Cd2MnWO6 (Fm-3m)

The starting structure is that of MgPb2WO6 (Fm-3m), with Mg replaced by Mn, and Pb replaced by Cd.

Method
VASP relaxed the atoms and the lattice in PBE+U, with PBE PAW potentials (O, Mn_pv, Cd, W_sv), a 520 eV cutoff, Gaussian smearing of 0.05 eV, U = 3.9 eV on Mn d, U = 6.2 eV on W d and 4×4×3 k-points along the computed cell's own vectors. r2SCAN was run once at that geometry, with no U, from the same starting spins. The spins are collinear and spin–orbit coupling is left out, so no moment has an orbital part. An atom's moment is the part within a sphere round it, so the atoms' moments needn't add up to the cell's. In a test, such moments on V to Ni lay typically 0.2 to 0.4 μB from measured ordered moments. In a test, a search of spin orders like the one below ended with antiparallel spins for three in four known antiferromagnets, and with parallel ones for seven in eight ferromagnets.

Computing times, on virtual CPUs of a shared Intel Xeon server
Method | k-points | Work | Runs | Total CPU time
PBE+U (VASP) | 4×4×3 | 1 cell of 20 atoms, relaxed | 10 | 3.9 h
r2SCAN (VASP) | 4×4×3 | 1 cell of 20 atoms, fixed geometry | 1 | 40 min
A total includes any relaxation, mostly from another method's geometry, and further runs for band edges, spin states, other properties or references, whose cells and meshes can differ.

A machine-learned potential finds that the relaxed structure, once disturbed, distorts and gains about 237 meV per atom or more. In a metal, r2SCAN tends to overstate moments. The PBE+U formation energy is against the pure elements, each relaxed by the same method but with no U on Mn or W. It includes the fitted corrections of Wang et al. (2021) that the Materials Project uses: −0.687 eV for each O, −1.668 eV for each Mn and −4.438 eV for each W. In a test on known compounds, such values lay typically 0.05 eV per atom from measured enthalpies, and over 0.18 in one case of ten. It doesn't show whether the crystal is stable against other compounds.

Results
Net spin moment of the 20-atom cell: PBE+U gives 0.00 μB, r2SCAN gives 0.00 μB
Formation energy: PBE+U gives −1.637 eV/atom
Volume: PBE+U gives 12.79 Å³ per atom

In PBE+U the state given has antiparallel spins that cancel, and no gap or one of under 0.1 eV. Its spins started with sizes of 5 μB on Mn. The cell was doubled to hold this order. The crystal was first relaxed from a start with parallel spins, and two other patterns of signs were then tried at that geometry. The lower lay 7 meV per atom of Mn below the first state, so it was relaxed in its turn and is the one given. The first had parallel spins, with a net moment of 9.33 μB for this cell. So small a difference leaves the true order open. The relaxation kept the symmetry of the atoms and their starting spins. Any distortions of under 0.02 Å were then averaged out.

Structure
The crystal is cubic (Fm-3m). Its 20-atom cell in POSCAR format:
Cd2MnWO6
1.0
0 3.999 -3.999
0 -3.999 -3.999
-7.998 0 0
O Mn Cd W
12 2 4 2
Direct
0.2575 0.7425 0.5
0.2575 0.2575 0.5
0.7425 0.7425 0.5
0 0 0.7575
0.7425 0.2575 0.5
0 0 0.2425
0.7575 0.2425 0
0.7575 0.7575 0
0.2425 0.2425 0
0.5 0.5 0.2575
0.2425 0.7575 0
0.5 0.5 0.7425
0 0 0.5
0.5 0.5 0
0 0.5 0.25
0 0.5 0.75
0.5 0 0.75
0.5 0 0.25
0 0 0
0.5 0.5 0.5

Spin moments in μB, in the same order of atoms:
PBE+U: 0.00 0.00 0.00 0.00 0.00 0.00 0.00 0.00 0.00 0.00 0.00 0.00 4.36 −4.36 0.00 0.00 0.00 0.00 −0.04 0.04
r2SCAN: 0.01 0.01 0.01 0.01 0.01 0.01 −0.01 −0.01 −0.01 −0.01 −0.01 −0.01 4.15 −4.15 0.00 0.00 0.00 0.00 −0.04 0.04